In2GaSe2S2 (P3m1)

The starting structure is that of In2GaS4 (P3m1), with half of the S replaced by Se in one ordered arrangement.

Structure relaxed by r2SCAN+D3(BJ) in the program VASP. Relaxed separately: PBE+D3(BJ) (Quantum ESPRESSO).

Computing times, on virtual CPUs of a shared server
Method | k-points | One run
r2SCAN+D3(BJ) (VASP) | 10×10×3 | not given
r2SCAN+D3(BJ) (GPAW) | 10×10×3 | 6.7 min on 8 CPUs
PBE+D3(BJ) (Quantum ESPRESSO) | 10×10×3 | not given
rSCAN (GPAW) | 10×10×3 | 6.7 min on 2 CPUs
One run is the wall time to compute the 7-atom cell from scratch, at fixed geometry with those k-points, plus any analysis of its bands, orbitals and charges, which differs between methods.

A machine-learned potential finds that this structure, once disturbed, distorts and gains at least 57 meV per atom. The density of states is a broadened average over interpolated bands, and can be 20% or more from the value at the Fermi level itself. The formation energy's elemental references include the S8 molecule.

data_In2GaSe2S2
_symmetry_space_group_name_H-M 'P3m1'
_symmetry_Int_Tables_number 156
_cell_length_a 3.983
_cell_length_b 3.983
_cell_length_c 13.003
_cell_angle_alpha 90
_cell_angle_beta 90
_cell_angle_gamma 120
loop_
_atom_site_label
_atom_site_fract_x
_atom_site_fract_y
_atom_site_fract_z
S1 0.3333 0.6667 0.125
S2 0.3333 0.6667 0.6107
Ga1 0.3333 0.6667 0.2986
Se1 0 0 0.8901
Se2 0 0 0.3733
In1 0.6667 0.3333 0.0117
In2 0 0 0.6906

Method | Formation energy (eV/atom) | Volume per atom (Å³) | Density of states at E_F (states/eV per atom)
r2SCAN+D3(BJ) | −0.638 | 25.53 | 0.43
PBE+D3(BJ) | −0.519 | 25.48 | 0.44

It has no band gap in r2SCAN+D3(BJ).